Monoclinic SnPt3S8 from first principles

The starting structure is that of PtS2 (P-3m1), with 1/4 of the Pt replaced by Sn in one ordered arrangement.

Structure relaxed by HSE06+D3 in the program VASP. Also run on that structure: r2SCAN (our DFT code). Relaxed separately: r2SCAN+D3(BJ) (our DFT code).

Computing times, on virtual CPUs of a shared AMD EPYC server
Method | k-points | One run
HSE06+D3 (VASP) | 3×4×1 | not given
r2SCAN+D3(BJ) (our DFT code) | 5×7×2 | 44 s on 1 CPU
r2SCAN (our DFT code) | 5×7×2 | 32 s on 1 CPU
HLE17 (VASP) | 5×7×2 | not given
HSE12s (our DFT code) | 4×5×2 | 75 s on 2 CPUs
G0W0@r2SCAN (VASP) | 3×5×2 | not given
One run is the wall time to compute the 12-atom cell from scratch, at fixed geometry with those k-points, plus any analysis of its bands, orbitals and charges, which differs between methods. Semilocal runs correct the energies, forces and stresses of HSE06+D3 (VASP) and HSE12s (our DFT code) for a coarse k-mesh, and a single run's time leaves them out.

Spin-orbit coupling is left out of the properties listed below, though the crystal holds Pt. The formation energy's elemental references include the S8 molecule. HSE06+D3 (VASP): In tests on layered crystals, this functional mostly had a layer's own lattice within 1%, but put the layers 2 to 3% too far apart. The HSE06+D3 k-mesh is coarse, which can put its gap about 0.1 eV off.

{"space_group": "P2/m (No. 10)", "abc_angstrom": [5.524, 3.557, 12.27], "angles": [90, 90.3, 90], "sites": [["S", "2n", 0.7833, 0.5, 0.0827], ["S", "2m", 0.2266, 0, 0.1646], ["S", "2m", 0.2256, 0, 0.6805], ["S", "2n", 0.254, 0.5, 0.4069], ["Sn", "1c", 0, 0, 0.5], ["Pt", "1a", 0, 0, 0], ["Pt", "2n", 0.0084, 0.5, 0.2471]]}

Sn has 6 S at 2.54 Å; Pt has 6 S at 2.36 to 2.38 Å.

Property | HSE06+D3 | r2SCAN+D3(BJ) | r2SCAN
Band gap (eV) | 1.90 | 1.22 | 1.38
Formation energy (eV/atom) | n/a | −0.551 | n/a
Volume per atom (Å³) | 20.09 | 19.93 | n/a
Harmonic-mean electron mass (m_e) | n/a | 0.493 | 0.506
Harmonic-mean hole mass (m_e) | n/a | 1.40 | n/a

In HSE06+D3 the gap is indirect. rVV10 in our DFT code disagrees on the harmonic-mean hole mass, giving 0.69 m_e.

At 0 K, rVV10 in our DFT code finds no imaginary vibration at the zone centre.